Relaxed structures: YScNi2Ga10

In YScNi2Ga10, every Ni atom was replaced by Co or Pt. Each began in the structure of YScNi2Ga10, and the atoms and the lattice relaxed within its symmetry.

YScNi2Ga10 (Pmmm), relaxed in optB88-vdW (SIESTA):
{"group": "Pmmm", "cell": {"a": 4.259, "b": 6.735, "c": 8.521}, "sites": [["Ga", "2o", 0.5, 0.2992, 0], ["Ga", "2p", 0.5, 0.306, 0.5], ["Ga", "2s", 0.5, 0, 0.2419], ["Ga", "4u", 0, 0.3024, 0.246], ["Ni", "1e", 0, 0.5, 0], ["Ni", "1g", 0, 0.5, 0.5], ["Sc", "1a", 0, 0, 0], ["Y", "1c", 0, 0, 0.5]]}

YScCo2Ga10 (Pmmm), relaxed in optB88-vdW (SIESTA):
{"group": "Pmmm", "cell": {"a": 4.208, "b": 6.77, "c": 8.42}, "sites": [["Co", "1e", 0, 0.5, 0], ["Co", "1g", 0, 0.5, 0.5], ["Ga", "2o", 0.5, 0.304, 0], ["Ga", "2p", 0.5, 0.3092, 0.5], ["Ga", "2s", 0.5, 0, 0.2416], ["Ga", "4u", 0, 0.3066, 0.2464], ["Sc", "1a", 0, 0, 0], ["Y", "1c", 0, 0, 0.5]]}

YScPt2Ga10 (Pmmm), relaxed in optB88-vdW (SIESTA):
{"group": "Pmmm", "cell": {"a": 4.388, "b": 6.811, "c": 8.781}, "sites": [["Ga", "2o", 0.5, 0.2869, 0], ["Ga", "2p", 0.5, 0.2945, 0.5], ["Ga", "2s", 0.5, 0, 0.2433], ["Ga", "4u", 0, 0.2904, 0.2464], ["Pt", "1e", 0, 0.5, 0], ["Pt", "1g", 0, 0.5, 0.5], ["Sc", "1a", 0, 0, 0], ["Y", "1c", 0, 0, 0.5]]}
